Computed properties of BaScSb (P4/nmm)

This crystal was modelled from BaCaSb (P4/nmm) by replacing Ca by Sc.

Method
The DFT code relaxed the cell in PBEsol, with the DFT code's soft PAW datasets, plane waves to 420 eV, Gaussian smearing of 0.1 eV.

Computing times, on virtual CPUs of a shared AMD EPYC server
Method | k-points | One run
PBEsol | 8×8×5 | 34 s on 1 CPU
HSE06 | 7×7×4 | 58 s on 4 CPUs
HSE12s+SOC | 7×7×4 | 3.1 min on 16 CPUs
One run is the wall time to compute the 6-atom cell from scratch, at fixed geometry with those k-points, plus any analysis of its bands, orbitals and charges, which differs between methods.

The plasma energy is the unscreened one, from the bands' slopes on the Fermi surface, which was sampled on a fine grid of its own, and not on the k-mesh. It is not the plasmon's energy, which is shifted by transitions between bands. Among metals that have been measured, Drude fits to optical data mostly come within 10% of such values for simple and noble metals. They are up to about 40% lower for transition metals and their compounds, and lower still for strongly correlated ones. The mean over directions is a root mean square. The product ρλ of resistivity and mean free path follows from the Fermi surface alone, which was sampled on a fine grid of its own, and not on the k-mesh. It assumes one mean free path λ for all electrons, and gives neither ρ nor λ by itself. The smaller it is, the less resistivity a thin film's or wire's surfaces add. As a guide to real films it is rough: among metals that have been measured, fits to resistivity against thickness match it for some, and are larger for most, at times tenfold. The mean over directions is a harmonic one.

Structure
The crystal is tetragonal (P4/nmm). Its primitive cell in extended XYZ format, in Å:
6
Lattice="4.6122 0 0 0 4.6122 0 0 0 8.9643" pbc="T T T"
Sc 0 0 0
Sc 2.306 2.306 0
Sb 2.306 0 7.079
Sb 0 2.306 1.886
Ba 2.306 0 3.107
Ba 0 2.306 5.857

Properties
Formation energy (eV/atom): PBEsol gives −0.816
Volume per atom (Å³): PBEsol gives 31.78
Drude plasma energy (mean over directions), in eV: PBEsol gives 1.78
Resistivity times mean free path, ρλ (mean over directions), in 10⁻¹⁶ Ω m²: PBEsol gives 28.2

It has no band gap in PBEsol. It has none in HSE06 or HSE12s+SOC either. r2SCAN in a DFT program has no result, as it relaxes the crystal to another structure.

Stability
At 0 K, PBEsol finds no imaginary vibration in a supercell of 108 atoms.